Relaxed structures: Zr3RhCu2Al3

In Zr3RhCu2Al3, a fraction x of the Zr atoms was replaced by Sc. Every composition used one cell of 9 atoms with 3 of these sites, and the atoms and the lattice relaxed.

Zr3RhCu2Al3 (P-62m), relaxed in PBEsol (VASP):
{"group": "P-62m", "cell": {"a": 6.528, "c": 4.02}, "sites": [["Al", "3g", 0, 0.2466, 0.5], ["Cu", "2d", "1/3", "2/3", 0.5], ["Rh", "1a", 0, 0, 0], ["Zr", "3f", 0, 0.5807, 0]]}

Zr2ScRhCu2Al3 (Amm2), relaxed in PBEsol (VASP):
{"group": "Amm2", "cell": {"a": 4.053, "b": 11.209, "c": 6.542}, "sites": [["Al", "2b", 0.5, 0, 0.7557], ["Al", "4e", 0.5, 0.1234, 0.1225], ["Cu", "4e", 0.5, 0.1661, 0.4999], ["Rh", "2a", 0, 0, 0.0023], ["Sc", "2a", 0, 0, 0.419], ["Zr", "4d", 0, 0.2091, 0.7891]]}

ZrSc2RhCu2Al3 (Amm2), relaxed in PBEsol (VASP):
{"group": "Amm2", "cell": {"a": 3.561, "b": 12.069, "c": 6.919}, "sites": [["Al", "2b", 0.5, 0, 0.2586], ["Al", "4e", 0.5, 0.1278, 0.8699], ["Cu", "4e", 0.5, 0.1673, 0.5002], ["Rh", "2a", 0, 0, 0.0039], ["Sc", "4d", 0, 0.204, 0.2038], ["Zr", "2a", 0, 0, 0.5897]]}

Sc3RhCu2Al3 (P-62m), relaxed in PBEsol (VASP):
{"group": "P-62m", "cell": {"a": 6.922, "c": 3.585}, "sites": [["Al", "3g", 0, 0.2565, 0.5], ["Cu", "2d", "1/3", "2/3", 0.5], ["Rh", "1a", 0, 0, 0], ["Sc", "3f", 0, 0.5901, 0]]}
